Relaxed structures: FeRhCoSi

A uniaxial stress strained FeRhCoSi along [001]. Positive strain is tensile. The atoms and the rest of the lattice relaxed, so that the only stress is the imposed one.

FeRhCoSi (F-43m), spin-polarized, relaxed in rev-vdW-DF2 (VASP):
{"group": "F-43m", "cell": {"a": 5.77}, "sites": [["Co", "4c", 0.25, 0.25, 0.25], ["Fe", "4a", 0, 0, 0], ["Rh", "4d", 0.25, 0.25, 0.75], ["Si", "4b", 0, 0, 0.5]]}

FeRhCoSi (F-43m), spin-polarized, relaxed in r2SCAN+rVV10 (our DFT code):
{"group": "F-43m", "cell": {"a": 5.779}, "sites": [["Co", "4c", 0.25, 0.25, 0.25], ["Fe", "4a", 0, 0, 0], ["Rh", "4d", 0.25, 0.25, 0.75], ["Si", "4b", 0, 0, 0.5]]}

FeRhCoSi (F-43m), spin-polarized, relaxed in HSE12s (our DFT code):
{"group": "F-43m", "cell": {"a": 5.836}, "sites": [["Co", "4d", 0.25, 0.25, 0.75], ["Fe", "4a", 0, 0, 0], ["Rh", "4c", 0.25, 0.25, 0.25], ["Si", "4b", 0, 0, 0.5]]}

FeRhCoSi (F-43m), -2% uniaxial strain along [001], spin-polarized, relaxed in r2SCAN (our DFT code):
{"group": "I-4m2", "cell": {"a": 4.13, "c": 5.679}, "sites": [["Co", "2d", 0, 0.5, 0.75], ["Fe", "2a", 0, 0, 0], ["Rh", "2c", 0, 0.5, 0.25], ["Si", "2b", 0, 0, 0.5]]}

FeRhCoSi (F-43m), -2% uniaxial strain along [001], spin-polarized, relaxed in PBEsol (our DFT code):
{"group": "I-4m2", "cell": {"a": 4.094, "c": 5.618}, "sites": [["Co", "2d", 0, 0.5, 0.75], ["Fe", "2a", 0, 0, 0], ["Rh", "2c", 0, 0.5, 0.25], ["Si", "2b", 0, 0, 0.5]]}

FeRhCoSi (F-43m), -2% uniaxial strain along [001], spin-polarized, relaxed in rev-vdW-DF2 (VASP):
{"group": "I-4m2", "cell": {"a": 4.122, "c": 5.655}, "sites": [["Co", "2d", 0, 0.5, 0.75], ["Fe", "2a", 0, 0, 0], ["Rh", "2c", 0, 0.5, 0.25], ["Si", "2b", 0, 0, 0.5]]}

FeRhCoSi (F-43m), -2% uniaxial strain along [001], spin-polarized, relaxed in r2SCAN+rVV10 (our DFT code):
{"group": "I-4m2", "cell": {"a": 4.119, "c": 5.664}, "sites": [["Co", "2d", 0, 0.5, 0.75], ["Fe", "2a", 0, 0, 0], ["Rh", "2c", 0, 0.5, 0.25], ["Si", "2b", 0, 0, 0.5]]}

FeRhCoSi (F-43m), -2% uniaxial strain along [001], spin-polarized, relaxed in HSE12s (our DFT code):
{"group": "I-4m2", "cell": {"a": 4.155, "c": 5.719}, "sites": [["Co", "2d", 0, 0.5, 0.75], ["Fe", "2a", 0, 0, 0], ["Rh", "2c", 0, 0.5, 0.25], ["Si", "2b", 0, 0, 0.5]]}

FeRhCoSi (F-43m), -2% uniaxial strain along [001], spin-polarized, relaxed in HSE06 (our DFT code):
{"group": "I-4m2", "cell": {"a": 4.149, "c": 5.71}, "sites": [["Co", "2d", 0, 0.5, 0.75], ["Fe", "2a", 0, 0, 0], ["Rh", "2c", 0, 0.5, 0.25], ["Si", "2b", 0, 0, 0.5]]}

FeRhCoSi (F-43m), -1% uniaxial strain along [001], spin-polarized, relaxed in r2SCAN (our DFT code):
{"group": "I-4m2", "cell": {"a": 4.114, "c": 5.737}, "sites": [["Co", "2d", 0, 0.5, 0.75], ["Fe", "2a", 0, 0, 0], ["Rh", "2c", 0, 0.5, 0.25], ["Si", "2b", 0, 0, 0.5]]}

FeRhCoSi (F-43m), -1% uniaxial strain along [001], spin-polarized, relaxed in PBEsol (our DFT code):
{"group": "I-4m2", "cell": {"a": 4.075, "c": 5.675}, "sites": [["Co", "2d", 0, 0.5, 0.75], ["Fe", "2a", 0, 0, 0], ["Rh", "2c", 0, 0.5, 0.25], ["Si", "2b", 0, 0, 0.5]]}

FeRhCoSi (F-43m), -1% uniaxial strain along [001], spin-polarized, relaxed in rev-vdW-DF2 (VASP):
{"group": "I-4m2", "cell": {"a": 4.103, "c": 5.712}, "sites": [["Co", "2d", 0, 0.5, 0.75], ["Fe", "2a", 0, 0, 0], ["Rh", "2c", 0, 0.5, 0.25], ["Si", "2b", 0, 0, 0.5]]}

FeRhCoSi (F-43m), -1% uniaxial strain along [001], spin-polarized, relaxed in r2SCAN+rVV10 (our DFT code):
{"group": "I-4m2", "cell": {"a": 4.103, "c": 5.722}, "sites": [["Co", "2d", 0, 0.5, 0.75], ["Fe", "2a", 0, 0, 0], ["Rh", "2c", 0, 0.5, 0.25], ["Si", "2b", 0, 0, 0.5]]}

FeRhCoSi (F-43m), -1% uniaxial strain along [001], spin-polarized, relaxed in HSE12s (our DFT code):
{"group": "I-4m2", "cell": {"a": 4.141, "c": 5.778}, "sites": [["Co", "2d", 0, 0.5, 0.75], ["Fe", "2a", 0, 0, 0], ["Rh", "2c", 0, 0.5, 0.25], ["Si", "2b", 0, 0, 0.5]]}

FeRhCoSi (F-43m), -1% uniaxial strain along [001], spin-polarized, relaxed in HSE06 (our DFT code):
{"group": "I-4m2", "cell": {"a": 4.135, "c": 5.768}, "sites": [["Co", "2c", 0, 0.5, 0.25], ["Fe", "2a", 0, 0, 0], ["Rh", "2d", 0, 0.5, 0.75], ["Si", "2b", 0, 0, 0.5]]}

FeRhCoSi (F-43m), +1% uniaxial strain along [001], spin-polarized, relaxed in r2SCAN (our DFT code):
{"group": "I-4m2", "cell": {"a": 4.081, "c": 5.853}, "sites": [["Co", "2d", 0, 0.5, 0.75], ["Fe", "2a", 0, 0, 0], ["Rh", "2c", 0, 0.5, 0.25], ["Si", "2b", 0, 0, 0.5]]}

FeRhCoSi (F-43m), +1% uniaxial strain along [001], spin-polarized, relaxed in PBEsol (our DFT code):
{"group": "I-4m2", "cell": {"a": 4.029, "c": 5.79}, "sites": [["Co", "2d", 0, 0.5, 0.75], ["Fe", "2a", 0, 0, 0], ["Rh", "2c", 0, 0.5, 0.25], ["Si", "2b", 0, 0, 0.5]]}

FeRhCoSi (F-43m), +1% uniaxial strain along [001], spin-polarized, relaxed in rev-vdW-DF2 (VASP):
{"group": "I-4m2", "cell": {"a": 4.054, "c": 5.828}, "sites": [["Co", "2d", 0, 0.5, 0.75], ["Fe", "2a", 0, 0, 0], ["Rh", "2c", 0, 0.5, 0.25], ["Si", "2b", 0, 0, 0.5]]}

FeRhCoSi (F-43m), +1% uniaxial strain along [001], spin-polarized, relaxed in r2SCAN+rVV10 (our DFT code):
{"group": "I-4m2", "cell": {"a": 4.07, "c": 5.837}, "sites": [["Co", "2d", 0, 0.5, 0.75], ["Fe", "2a", 0, 0, 0], ["Rh", "2c", 0, 0.5, 0.25], ["Si", "2b", 0, 0, 0.5]]}

FeRhCoSi (F-43m), +1% uniaxial strain along [001], spin-polarized, relaxed in HSE12s (our DFT code):
{"group": "I-4m2", "cell": {"a": 4.112, "c": 5.894}, "sites": [["Co", "2d", 0, 0.5, 0.75], ["Fe", "2a", 0, 0, 0], ["Rh", "2c", 0, 0.5, 0.25], ["Si", "2b", 0, 0, 0.5]]}

FeRhCoSi (F-43m), +1% uniaxial strain along [001], spin-polarized, relaxed in HSE06 (our DFT code):
{"group": "I-4m2", "cell": {"a": 4.105, "c": 5.885}, "sites": [["Co", "2d", 0, 0.5, 0.75], ["Fe", "2a", 0, 0, 0], ["Rh", "2c", 0, 0.5, 0.25], ["Si", "2b", 0, 0, 0.5]]}

FeRhCoSi (F-43m), +2% uniaxial strain along [001], spin-polarized, relaxed in r2SCAN (our DFT code):
{"group": "I-4m2", "cell": {"a": 4.065, "c": 5.911}, "sites": [["Co", "2d", 0, 0.5, 0.75], ["Fe", "2a", 0, 0, 0], ["Rh", "2c", 0, 0.5, 0.25], ["Si", "2b", 0, 0, 0.5]]}

FeRhCoSi (F-43m), +2% uniaxial strain along [001], spin-polarized, relaxed in PBEsol (our DFT code):
{"group": "I-4m2", "cell": {"a": 4.004, "c": 5.847}, "sites": [["Co", "2d", 0, 0.5, 0.75], ["Fe", "2a", 0, 0, 0], ["Rh", "2c", 0, 0.5, 0.25], ["Si", "2b", 0, 0, 0.5]]}

FeRhCoSi (F-43m), +2% uniaxial strain along [001], spin-polarized, relaxed in rev-vdW-DF2 (VASP):
{"group": "I-4m2", "cell": {"a": 4.028, "c": 5.885}, "sites": [["Co", "2d", 0, 0.5, 0.75], ["Fe", "2a", 0, 0, 0], ["Rh", "2c", 0, 0.5, 0.25], ["Si", "2b", 0, 0, 0.5]]}

FeRhCoSi (F-43m), +2% uniaxial strain along [001], spin-polarized, relaxed in r2SCAN+rVV10 (our DFT code):
{"group": "I-4m2", "cell": {"a": 4.054, "c": 5.895}, "sites": [["Co", "2d", 0, 0.5, 0.75], ["Fe", "2a", 0, 0, 0], ["Rh", "2c", 0, 0.5, 0.25], ["Si", "2b", 0, 0, 0.5]]}

FeRhCoSi (F-43m), +2% uniaxial strain along [001], spin-polarized, relaxed in HSE12s (our DFT code):
{"group": "I-4m2", "cell": {"a": 4.099, "c": 5.953}, "sites": [["Co", "2d", 0, 0.5, 0.75], ["Fe", "2a", 0, 0, 0], ["Rh", "2c", 0, 0.5, 0.25], ["Si", "2b", 0, 0, 0.5]]}

FeRhCoSi (F-43m), +2% uniaxial strain along [001], spin-polarized, relaxed in HSE06 (our DFT code):
{"group": "I-4m2", "cell": {"a": 4.091, "c": 5.943}, "sites": [["Co", "2d", 0, 0.5, 0.75], ["Fe", "2a", 0, 0, 0], ["Rh", "2c", 0, 0.5, 0.25], ["Si", "2b", 0, 0, 0.5]]}

FeRhCoSi (F-43m), +2% uniaxial strain along [001], other dimensions held, spin-polarized, relaxed in r2SCAN (our DFT code):
{"group": "I-4m2", "cell": {"a": 4.098, "c": 5.911}, "sites": [["Co", "2d", 0, 0.5, 0.75], ["Fe", "2a", 0, 0, 0], ["Rh", "2c", 0, 0.5, 0.25], ["Si", "2b", 0, 0, 0.5]]}

FeRhCoSi (F-43m), +2% uniaxial strain along [001], other dimensions held, spin-polarized, relaxed in PBEsol (our DFT code):
{"group": "I-4m2", "cell": {"a": 4.054, "c": 5.847}, "sites": [["Co", "2d", 0, 0.5, 0.75], ["Fe", "2a", 0, 0, 0], ["Rh", "2c", 0, 0.5, 0.25], ["Si", "2b", 0, 0, 0.5]]}

FeRhCoSi (F-43m), +2% uniaxial strain along [001], other dimensions held, spin-polarized, relaxed in rev-vdW-DF2 (VASP):
{"group": "I-4m2", "cell": {"a": 4.08, "c": 5.885}, "sites": [["Co", "2d", 0, 0.5, 0.75], ["Fe", "2a", 0, 0, 0], ["Rh", "2c", 0, 0.5, 0.25], ["Si", "2b", 0, 0, 0.5]]}

FeRhCoSi (F-43m), +2% uniaxial strain along [001], other dimensions held, spin-polarized, relaxed in r2SCAN+rVV10 (our DFT code):
{"group": "I-4m2", "cell": {"a": 4.087, "c": 5.895}, "sites": [["Co", "2d", 0, 0.5, 0.75], ["Fe", "2a", 0, 0, 0], ["Rh", "2c", 0, 0.5, 0.25], ["Si", "2b", 0, 0, 0.5]]}

FeRhCoSi (F-43m), +2% uniaxial strain along [001], other dimensions held, spin-polarized, relaxed in HSE12s (our DFT code):
{"group": "I-4m2", "cell": {"a": 4.127, "c": 5.953}, "sites": [["Co", "2d", 0, 0.5, 0.75], ["Fe", "2a", 0, 0, 0], ["Rh", "2c", 0, 0.5, 0.25], ["Si", "2b", 0, 0, 0.5]]}

FeRhCoSi (F-43m), +2% uniaxial strain along [001], other dimensions held, spin-polarized, relaxed in HSE06 (our DFT code):
{"group": "I-4m2", "cell": {"a": 4.12, "c": 5.943}, "sites": [["Co", "2d", 0, 0.5, 0.75], ["Fe", "2a", 0, 0, 0], ["Rh", "2c", 0, 0.5, 0.25], ["Si", "2b", 0, 0, 0.5]]}
